Crystal record: Fe4Co6AlGa (C2/m)

This crystal was built from Fe2Co3Al (Cmmm) by replacing 50% of the Al by Ga in an ordered pattern.

The geometry is from r2SCAN (VASP, 450 eV cutoff) under symmetry constraints. Single-point runs followed with OFR2 (VASP). Values from PBEsol (VASP) and the machine-learned potential MACE-MPA-0 follow a separate relaxation.

Computing times, on virtual CPUs of a shared Intel Xeon server
Method | k-points | One run
r2SCAN (VASP) | 8×8×6 | not given
r2SCAN (GPAW) | 8×8×6 | 17 min on 8 CPUs
PBEsol (VASP) | 8×8×6 | not given
OFR2 (VASP) | 8×8×6 | not given
MACE-MPA-0 | n/a | under 1 s on 1 CPU
PBEsol+DMFT (w2dynamics) | 8×8×6 | not given
One run is the wall time to compute the 12-atom cell from scratch, at fixed geometry with those k-points, plus any analysis of its bands, orbitals and charges, which differs between methods. DMFT's k-points and times are for primitive cells, which can have fewer atoms, and one run covers its bands and all the iterations of its loop.

OFR2 is an orbital-free form of r2SCAN, made for metals, which takes the density's Laplacian in place of the kinetic energy density. The density of states is a broadened average over interpolated bands, and can be 20% or more from the value at the Fermi level itself. The spins were started parallel, and another order may lie lower.

The crystal is monoclinic (C2/m). Its primitive cell in POSCAR format:
Fe4Co6AlGa
1.0
4.0054 0.0005 2.8461
-4.0054 -0.0005 2.8461
2.002 -6.0147 0
Ga Al Fe Co
1 1 4 6
Direct
0 0 0
0.5 0.5 0
0.1679 0.8321 0.3299
0.667 0.333 0.3305
0.333 0.667 0.6695
0.8321 0.1679 0.6701
0.5 0 0
0 0.5 0
0.3362 0.1648 0.6572
0.8352 0.6638 0.6572
0.6638 0.8352 0.3428
0.1648 0.3362 0.3428

At 0 K, MACE-MPA-0 finds no imaginary vibration in a supercell of 48 atoms.

Formation energy (eV/atom): r2SCAN gives −0.293, PBEsol gives −0.181, MACE-MPA-0 gives −0.178
Spin moment per atom (μB): r2SCAN gives 1.67, PBEsol gives 1.58, OFR2 gives 1.64
Volume per atom (Å³): r2SCAN gives 11.43, PBEsol gives 11.12, MACE-MPA-0 gives 11.73
Bulk modulus (GPa): MACE-MPA-0 gives 194
Density of states within 0.4 eV of E_F (states/eV per atom): r2SCAN gives 0.28, PBEsol gives 0.69, OFR2 gives 0.42

It has no band gap in r2SCAN, and the states at the Fermi level are mainly Co d and Fe d. Dynamical mean-field theory (PBEsol+DMFT in w2dynamics; U = 7.3 eV and J = 0.88 eV on Co d; U = 6.6 eV and J = 0.82 eV on Fe d) describes the paramagnet at 600 K. Such results depend on U and J. The paramagnet is a bad metal, in which d electrons of Fe scatter too strongly to form quasiparticles, so it has no mass enhancement. It has unscreened d moments of up to 2.5 μB.